Crystal record: Ca4Se3Te (Cm)

Ca4Se3Te was built from Mg4Se3Te (Cm; itself made from MgSe by substitution) by replacing Mg by Ca.

Quantum ESPRESSO relaxed the cell in PBEsol, with GBRV 1.5 ultrasoft PBEsol pseudopotentials, cutoffs of 45 Ry for the orbitals and 360 Ry for the density, and Gaussian smearing of 0.02 eV. That geometry also served for the hybrid HSE06@PBE (GPAW). A copy was also relaxed with the machine-learned potential MACE-MPA-0+D3(BJ).

Computing times, on virtual CPUs of a shared server
Method | k-points | One run
PBEsol (Quantum ESPRESSO) | 6×6×4 | 4.1 min on 8 CPUs
mBJ (VASP) | 6×6×4 | not given
HSE06@PBE (GPAW) | 3×3×2 | not given
MACE-MPA-0+D3(BJ) | n/a | under 1 s on 1 CPU
One run is the wall time to compute the 8-atom cell from scratch, at fixed geometry with those k-points, plus any analysis of its bands, orbitals and charges, which differs between methods.

Spin-orbit coupling is left out of the properties listed below, though the crystal holds Te.

Monoclinic, Cm (No. 8), with a = 15.568 Å, b = 4.688 Å, c = 8.089 Å, β = 100.5°
Ca 2a (0.9984, 0, 0.015), 2a (0.4918, 0, 0.481), 2a (0.7463, 0, 0.248), 2a (0.2633, 0, 0.755)
Se 2a (0.3079, 0, 0.430), 2a (0.8146, 0, 0.945), 2a (0.5619, 0, 0.186)
Te 2a (0.0658, 0, 0.690)

Band gap (eV): PBEsol gives 2.50, HSE06@PBE gives 3.30
Formation energy (eV/atom): PBEsol gives −1.622, MACE-MPA-0+D3(BJ) gives −1.661
Volume per atom (Å³): PBEsol gives 36.28, MACE-MPA-0+D3(BJ) gives 37.21
Bulk modulus (GPa): MACE-MPA-0+D3(BJ) gives 32
Harmonic-mean electron mass (m_e): PBEsol gives 0.304

In PBEsol the gap is nearly direct; the valence edge is mainly Te p.

At 0 K, MACE-MPA-0+D3(BJ) finds no imaginary vibration in a supercell of 64 atoms.